YbWF6 (Fm-3m)

This crystal was modelled from ScWF6 (R-3) by replacing Sc by Yb.

The geometry is from r2SCAN (our DFT code, 500 eV cutoff) under symmetry constraints. Values from the hybrid HSE06 (our DFT code), PBEsol (our DFT code) and r2SCAN+SOC (our DFT code) follow a separate relaxation.

Computing times, on virtual CPUs of a shared AMD EPYC server
Method | k-points | One run
r2SCAN (our DFT code) | 9×9×9 | 52 s on 1 CPU
PBEsol (our DFT code) | 9×9×9 | 26 s on 1 CPU
OFR2 (VASP) | 9×9×9 | not given
r2SCAN+SOC (our DFT code) | 9×9×9 | 2.1 min on 2 CPUs
HSE06 (our DFT code) | 7×7×7 | 92 s on 8 CPUs
One run is the wall time to compute the 8-atom cell from scratch, at fixed geometry with those k-points, plus any analysis of its bands, orbitals and charges, which differs between methods.

HSE06 tends to make a metal's bands too wide and its moments too large, so a GGA is often nearer to measurement. The density of states is a broadened average over interpolated bands, and can be 20% or more from the value at the Fermi level itself. A review of the runs doubts the density of states from r2SCAN (our DFT code), PBEsol (our DFT code) and r2SCAN+SOC (our DFT code), as the average over energy may be far from the value at the Fermi level itself, and can even change the other way. A review of the runs doubts the highest phonon at Γ from HSE06 (our DFT code), as the result may have an error that comes from the set-up or the analysis.

The crystal is cubic, Fm-3m (No. 225), with a = 8.434 Å. Its sites are F 24e (0, 0, 0.265); Yb 4a (0, 0, 0); W 4b (0, 0, 1/2).

Formation energy (eV/atom): r2SCAN gives −3.031, HSE06 gives −2.816, PBEsol gives −2.806, r2SCAN+SOC gives −3.058
Volume per atom (Å³): r2SCAN gives 18.75, HSE06 gives 19.46, PBEsol gives 18.61, r2SCAN+SOC gives 18.74
Bulk modulus (GPa): PBEsol gives 72
Density of states at E_F (states/eV per atom): r2SCAN gives 1.87, HSE06 gives 1.75, PBEsol gives 1.80, r2SCAN+SOC gives 2.13
Shear modulus (GPa): PBEsol gives 26
Highest phonon at Γ (cm⁻¹): r2SCAN gives 599, HSE06 gives 615, PBEsol gives 597

It has no band gap in r2SCAN, and the states at the Fermi level are mainly W d. It has none in HSE06 either.

At 0 K, r2SCAN finds no imaginary vibration at the zone centre, though HSE06 finds it unstable, with imaginary vibration at the zone centre (down to 1548i cm⁻¹).